Computed properties of Ge2SeS3 (C2)

Ge2SeS3 was modelled from GeSe2 (I-42d) by replacing 75% of the Se by S in an ordered pattern.

How was it computed?
The geometry is from PBEsol (VASP, 500 eV cutoff) under symmetry constraints. Single-point runs followed with r2SCAN+D3(BJ) (VASP). Values from the machine-learned potential PET-OMat-S follow a separate relaxation.

Computing times, on virtual CPUs of a shared server
Method | k-points | One run
PBEsol (VASP) | 6×6×6 | 3 min on 1 CPU
r2SCAN+D3(BJ) (VASP) | 6×6×6 | 6.1 min on 1 CPU
PET-OMat-S | n/a | under 1 s on 1 CPU
One run is the wall time to compute the 6-atom cell from scratch, at fixed geometry with those k-points, plus any analysis of its bands, orbitals and charges, which differs between methods.

The formation energy's elemental references include the S8 molecule.

What does the calculation predict?
Property | PBEsol | PET-OMat-S | r2SCAN+D3(BJ)
Band gap (eV) | 1.97 | n/a | 2.38
Formation energy (eV/atom) | −0.307 | −0.307 | n/a
Volume per atom (Å³) | 24.29 | 26.72 | n/a
Bulk modulus (GPa) | n/a | 18 | n/a
Harmonic-mean electron mass (m_e) | 0.682 | n/a | 0.687

In PBEsol the gap is indirect; the valence edge is mainly S p and Se p; the conduction edge is mainly Ge s, S p and Se p.

What is known of its stability?
At 0 K, PET-OMat-S finds no imaginary vibration in a supercell of 48 atoms.

Where are the atoms?
The crystal is monoclinic, C2 (No. 5), with a = 10.664 Å, b = 5.589 Å, c = 5.700 Å, β = 120.9°. Its sites are Ge 4c (0.1261, 0.122, 0.380); S 2b (0, 0.884, 1/2), 4c (0.2503, 0.371, 0.733); Se 2a (0, 0.380, 0). Ge has 3 S at 2.23 to 2.24 and 1 Se at 2.36 Å.